Relaxed structures: SiO2

In SiO2, a fraction x of the Si atoms was replaced by Ge. Every composition used one cell of 12 atoms with 4 of these sites, and the atoms and the lattice relaxed.

Si3GeO8 (P3m1), unstable to distortion according to a learned potential, relaxed in PBE (GPAW):
{"group": "P3m1", "cell": {"a": 5.396, "c": 8.842}, "sites": [["Ge", "1a", 0, 0, 0.935], ["O", "1a", 0, 0, 0.7381], ["O", "1c", "2/3", "1/3", 0.2543], ["O", "3d", 0.3334, 0.1667, 0.4962], ["O", "3d", 0.3436, 0.1718, 0.0071], ["Si", "1a", 0, 0, 0.5541], ["Si", "1c", "2/3", "1/3", 0.0706], ["Si", "1c", "2/3", "1/3", 0.438]]}

SiGeO4 (P63mc), unstable to distortion according to a learned potential, relaxed in PBE (GPAW):
{"group": "P6_3mc", "cell": {"a": 5.501, "c": 8.979}, "sites": [["Ge", "2b", "1/3", "2/3", 0.4376], ["O", "2b", "1/3", "2/3", 0.2435], ["O", "6c", 0.0117, 0.5058, 0.0021], ["Si", "2b", "1/3", "2/3", 0.0625]]}

GeO2 (P63/mmc), unstable to distortion according to a learned potential, relaxed in PBE (GPAW):
{"group": "P6_3/mmc", "cell": {"a": 5.702, "c": 9.309}, "sites": [["Ge", "4f", "1/3", "2/3", 0.0625], ["O", "2c", "1/3", "2/3", 0.25], ["O", "6g", 0, 0.5, 0]]}
